Relaxed structures: Sc2Pd5Al

In Sc2Pd5Al, one Sc atom in 8 was replaced by La or W. All runs used one cell of 32 atoms, in which the atoms and the lattice relaxed.

Sc2Pd5Al (Pbam), relaxed in r2SCAN:
{"group": "Pbam", "cell": {"a": 5.595, "b": 10.955, "c": 4.116}, "sites": [["Al", "2d", 0, 0.5, 0.5], ["Pd", "2b", 0, 0, 0.5], ["Pd", "4g", 0.1843, 0.3948, 0], ["Pd", "4h", 0.0699, 0.7447, 0.5], ["Sc", "4g", 0.1798, 0.1416, 0]]}

Sc2Pd5Al (Pbam), relaxed in PBEsol:
{"group": "Pbam", "cell": {"a": 5.552, "b": 10.898, "c": 4.082}, "sites": [["Al", "2d", 0, 0.5, 0.5], ["Pd", "2b", 0, 0, 0.5], ["Pd", "4g", 0.1861, 0.394, 0], ["Pd", "4h", 0.0683, 0.7456, 0.5], ["Sc", "4g", 0.1813, 0.1414, 0]]}

Sc2Pd5Al (Pbam), relaxed in HSE12:
{"group": "Pbam", "cell": {"a": 5.622, "b": 10.899, "c": 4.124}, "sites": [["Al", "2d", 0, 0.5, 0.5], ["Pd", "2b", 0, 0, 0.5], ["Pd", "4g", 0.181, 0.3967, 0], ["Pd", "4h", 0.0729, 0.7442, 0.5], ["Sc", "4g", 0.1762, 0.1429, 0]]}

Sc2Pd5Al (Pbam), relaxed in HSE06:
{"group": "Pbam", "cell": {"a": 5.617, "b": 10.929, "c": 4.125}, "sites": [["Al", "2d", 0, 0.5, 0.5], ["Pd", "2b", 0, 0, 0.5], ["Pd", "4g", 0.1816, 0.3963, 0], ["Pd", "4h", 0.0722, 0.7444, 0.5], ["Sc", "4g", 0.1769, 0.1426, 0]]}

La substituting for Sc in Sc2Pd5Al (Pbam), 1 in 8, relaxed in r2SCAN:
32
Lattice="-5.6309 0.0144 -4.1475 5.6309 -0.0144 -4.1475 0.0285 -11.094 0" pbc="T T T"
Pd 2.457 -8.308 -6.161
Al 0.007 -5.525 -6.211
Pd 0.416 -2.86 -6.224
Pd -2.394 -2.73 -6.222
Al -2.741 -0.074 -6.234
Pd -0.028 -0.084 -6.16
Pd -0.41 -8.206 -6.136
Pd -1.712 -9.936 -4.147
Pd 3.745 -9.942 -4.147
La -4.654 -9.487 -4.147
Sc 1.041 -9.542 -4.147
Sc -1.79 -7.074 -4.147
Sc 3.822 -7.063 -4.147
Pd 1.056 -6.688 -4.147
Pd -4.588 -6.585 -4.147
Pd -1.019 -4.384 -4.147
Pd 4.608 -4.382 -4.147
Sc -3.803 -3.965 -4.147
Sc 1.816 -3.985 -4.147
Sc -0.993 -1.618 -4.147
Sc 4.618 -1.627 -4.147
Pd -3.831 -1.226 -4.147
Pd 1.804 -1.19 -4.147
Pd -0.41 -8.206 -2.159
Pd 2.457 -8.308 -2.134
Pd -2.799 -5.511 -2.072
Al 0.007 -5.525 -2.084
Pd 2.832 -5.525 -2.075
Pd 0.416 -2.86 -2.071
Pd -2.394 -2.73 -2.073
Al -2.741 -0.074 -2.061
Pd -0.028 -0.084 -2.135

La substituting for Sc in Sc2Pd5Al (Pbam), 1 in 8, relaxed in PBEsol:
32
Lattice="-5.5868 0.0098 -4.1161 5.5868 -0.0098 -4.1161 0.0193 -11.0107 0" pbc="T T T"
Al 0.002 -5.484 -6.164
Pd 0.403 -2.826 -6.177
Pd -2.386 -2.717 -6.175
Al -2.727 -0.069 -6.186
Pd -0.404 -8.16 -6.098
Pd 2.435 -8.243 -6.121
Pd -0.025 -0.072 -6.118
Pd -1.698 -9.851 -4.116
Pd 3.727 -9.856 -4.116
Sc 1.032 -9.466 -4.116
La -4.609 -9.426 -4.116
Sc -1.777 -7.026 -4.116
Sc 3.796 -7.014 -4.116
Pd -4.552 -6.558 -4.116
Pd 1.049 -6.647 -4.116
Pd -1.023 -4.343 -4.116
Pd 4.561 -4.338 -4.116
Sc 1.794 -3.954 -4.116
Sc -3.784 -3.943 -4.116
Sc -0.993 -1.603 -4.116
Sc 4.575 -1.604 -4.116
Pd -3.812 -1.227 -4.116
Pd 1.779 -1.183 -4.116
Pd -0.404 -8.16 -2.135
Pd 2.435 -8.243 -2.111
Pd -2.781 -5.474 -2.056
Al 0.002 -5.484 -2.069
Pd 2.805 -5.484 -2.06
Pd 0.403 -2.826 -2.056
Pd -2.386 -2.717 -2.057
Pd -0.025 -0.072 -2.114
Al -2.727 -0.069 -2.046

La substituting for Sc in Sc2Pd5Al (Pbam), 1 in 8, relaxed in HSE12:
32
Lattice="-5.6562 0.0248 -4.1416 5.6562 -0.0248 -4.1416 0.0491 -11.0749 0" pbc="T T T"
Pd 2.467 -8.294 -6.16
Pd -2.797 -5.491 -6.21
Al 0.019 -5.515 -6.204
Pd 0.432 -2.861 -6.219
Pd -2.384 -2.715 -6.209
Al -2.748 -0.071 -6.225
Pd -0.037 -0.085 -6.152
Pd -0.405 -8.195 -6.131
Pd -1.716 -9.929 -4.142
Pd 3.762 -9.936 -4.142
La -4.673 -9.455 -4.142
Sc 1.056 -9.516 -4.142
Sc -1.794 -7.075 -4.142
Sc 3.833 -7.063 -4.142
Pd 1.06 -6.661 -4.142
Pd -4.611 -6.553 -4.142
Pd -0.999 -4.397 -4.142
Pd 4.647 -4.399 -4.142
Sc 1.845 -3.971 -4.142
Sc -3.796 -3.938 -4.142
Sc -0.972 -1.632 -4.142
Sc 4.648 -1.645 -4.142
Pd -3.837 -1.198 -4.142
Pd 1.832 -1.174 -4.142
Pd -0.405 -8.195 -2.152
Pd 2.467 -8.294 -2.123
Pd -2.797 -5.491 -2.073
Al 0.019 -5.515 -2.079
Pd 0.432 -2.861 -2.064
Pd -2.384 -2.715 -2.075
Al -2.748 -0.071 -2.058
Pd -0.037 -0.085 -2.131

La substituting for Sc in Sc2Pd5Al (Pbam), 1 in 8, relaxed in HSE06:
32
Lattice="-5.6522 0.0222 -4.1469 5.6522 -0.0222 -4.1469 0.0438 -11.0902 0" pbc="T T T"
Pd 2.463 -8.305 -6.166
Pd -2.8 -5.502 -6.219
Al 0.014 -5.523 -6.211
Pd 0.43 -2.862 -6.226
Pd -2.386 -2.722 -6.218
Al -2.748 -0.071 -6.232
Pd -0.034 -0.084 -6.161
Pd -0.408 -8.207 -6.14
Pd -1.718 -9.942 -4.147
Pd 3.759 -9.949 -4.147
La -4.669 -9.472 -4.147
Sc 1.051 -9.53 -4.147
Sc -1.796 -7.083 -4.147
Sc 3.83 -7.073 -4.147
Pd 1.055 -6.673 -4.147
Pd -4.611 -6.568 -4.147
Pd -1.002 -4.399 -4.147
Pd 4.641 -4.4 -4.147
Sc 1.84 -3.977 -4.147
Sc -3.798 -3.948 -4.147
Sc -0.976 -1.63 -4.147
Sc 4.645 -1.642 -4.147
Pd -3.834 -1.204 -4.147
Pd 1.828 -1.177 -4.147
Pd -0.408 -8.207 -2.154
Pd 2.463 -8.305 -2.128
Pd -2.8 -5.502 -2.075
Al 0.014 -5.523 -2.082
Pd 0.43 -2.862 -2.068
Pd -2.386 -2.722 -2.075
Al -2.748 -0.071 -2.062
Pd -0.034 -0.084 -2.133

W substituting for Sc in Sc2Pd5Al (Pbam), 1 in 8, relaxed in r2SCAN:
32
Lattice="-5.5741 0.0138 -4.1227 5.5741 -0.0138 -4.1227 0.0273 -10.9253 0" pbc="T T T"
Pd 0.027 -10.898 -6.211
Al 2.774 -10.897 -6.19
Pd 2.382 -8.271 -6.207
Pd -0.367 -8.156 -6.24
Al 0.013 -5.459 -6.186
Pd 0.425 -2.774 -6.177
Pd -2.364 -2.672 -6.184
Pd -1.75 -9.797 -4.123
Pd 3.888 -9.787 -4.123
W -4.515 -9.398 -4.123
Sc 1.013 -9.38 -4.123
Sc -1.793 -7.02 -4.123
Sc 3.79 -7.01 -4.123
Pd -4.581 -6.664 -4.123
Pd 1.021 -6.621 -4.123
Pd -1.001 -4.322 -4.123
Pd 4.573 -4.324 -4.123
Sc -3.775 -3.913 -4.123
Sc 1.81 -3.915 -4.123
Sc -0.992 -1.544 -4.123
Sc 4.585 -1.531 -4.123
Pd -3.783 -1.113 -4.123
Pd 1.781 -1.136 -4.123
Al 2.774 -10.897 -2.055
Pd -2.781 -5.462 -2.067
Al 0.013 -5.459 -2.059
Pd 2.793 -5.476 -2.055
Pd 0.425 -2.774 -2.068
Pd -2.364 -2.672 -2.061
Pd 0.027 -10.898 -2.035
Pd 2.382 -8.271 -2.038
Pd -0.367 -8.156 -2.006

W substituting for Sc in Sc2Pd5Al (Pbam), 1 in 8, relaxed in PBEsol:
32
Lattice="-5.5342 0.0114 -4.0887 5.5342 -0.0114 -4.0887 0.0225 -10.875 0" pbc="T T T"
Pd 0.019 -10.854 -6.161
Pd 2.377 -8.218 -6.154
Pd -0.354 -8.127 -6.187
Al 2.748 -10.847 -6.14
Pd -2.761 -5.436 -6.128
Al 0.011 -5.434 -6.135
Pd 0.409 -2.756 -6.128
Pd -2.359 -2.668 -6.134
Pd -1.736 -9.742 -4.089
Pd 3.86 -9.737 -4.089
W -4.482 -9.354 -4.089
Sc 1.008 -9.338 -4.089
Sc -1.771 -6.983 -4.089
Sc 3.768 -6.976 -4.089
Pd -4.535 -6.64 -4.089
Pd 1.021 -6.598 -4.089
Pd -1.005 -4.292 -4.089
Pd 4.529 -4.295 -4.089
Sc -3.756 -3.896 -4.089
Sc 1.787 -3.899 -4.089
Sc -0.994 -1.535 -4.089
Sc 4.542 -1.527 -4.089
Pd -3.769 -1.121 -4.089
Pd 1.755 -1.14 -4.089
Pd 0.019 -10.854 -2.016
Al 2.748 -10.847 -2.037
Pd 2.377 -8.218 -2.023
Pd -0.354 -8.127 -1.99
Pd -2.761 -5.436 -2.05
Al 0.011 -5.434 -2.042
Pd 0.409 -2.756 -2.05
Pd -2.359 -2.668 -2.044

W substituting for Sc in Sc2Pd5Al (Pbam), 1 in 8, relaxed in HSE12:
32
Lattice="-5.6004 0.0106 -4.1231 5.6004 -0.0106 -4.1231 0.0212 -10.8747 0" pbc="T T T"
Pd 0.025 -10.842 -6.202
Al 2.784 -10.831 -6.185
Pd 2.355 -8.25 -6.207
Pd -0.403 -8.119 -6.234
Pd 2.8 -5.454 -6.19
Al 0.009 -5.427 -6.188
Pd 0.451 -2.757 -6.176
Pd -2.355 -2.662 -6.184
Pd -1.761 -9.771 -4.123
Pd 3.902 -9.75 -4.123
W -4.552 -9.371 -4.123
Sc 1.001 -9.322 -4.123
Sc -1.84 -7.011 -4.123
Sc 3.786 -6.989 -4.123
Pd -4.646 -6.616 -4.123
Pd 0.998 -6.571 -4.123
Pd -0.991 -4.323 -4.123
Pd 4.609 -4.313 -4.123
Sc -3.781 -3.892 -4.123
Sc 1.835 -3.885 -4.123
Sc -0.979 -1.549 -4.123
Sc 4.627 -1.52 -4.123
Pd -3.772 -1.089 -4.123
Pd 1.816 -1.112 -4.123
Al 2.784 -10.831 -2.061
Pd 2.8 -5.454 -2.056
Al 0.009 -5.427 -2.058
Pd 0.451 -2.757 -2.07
Pd -2.355 -2.662 -2.062
Pd 0.025 -10.842 -2.044
Pd 2.355 -8.25 -2.039
Pd -0.403 -8.119 -2.012

W substituting for Sc in Sc2Pd5Al (Pbam), 1 in 8, relaxed in HSE06:
32
Lattice="-5.5956 0.016 -4.1295 5.5956 -0.016 -4.1295 0.0316 -10.8946 0" pbc="T T T"
Pd 0.037 -10.862 -6.217
Al 2.792 -10.857 -6.195
Pd 2.366 -8.261 -6.218
Pd -0.389 -8.137 -6.248
Pd 2.802 -5.466 -6.2
Al 0.014 -5.439 -6.198
Pd 0.448 -2.762 -6.186
Pd -2.353 -2.665 -6.193
Pd -1.756 -9.783 -4.129
Pd 3.905 -9.772 -4.129
W -4.538 -9.373 -4.129
Sc 1.009 -9.345 -4.129
Sc -1.824 -7.015 -4.129
Sc 3.79 -7.003 -4.129
Pd -4.628 -6.63 -4.129
Pd 1.005 -6.589 -4.129
Pd -0.986 -4.327 -4.129
Pd 4.607 -4.325 -4.129
Sc -3.775 -3.894 -4.129
Sc 1.834 -3.895 -4.129
Sc -0.979 -1.547 -4.129
Sc 4.623 -1.529 -4.129
Pd -3.771 -1.086 -4.129
Pd 1.813 -1.12 -4.129
Al 2.792 -10.857 -2.064
Pd 2.802 -5.466 -2.059
Al 0.014 -5.439 -2.061
Pd 0.448 -2.762 -2.073
Pd -2.353 -2.665 -2.066
Pd 0.037 -10.862 -2.042
Pd 2.366 -8.261 -2.041
Pd -0.389 -8.137 -2.011
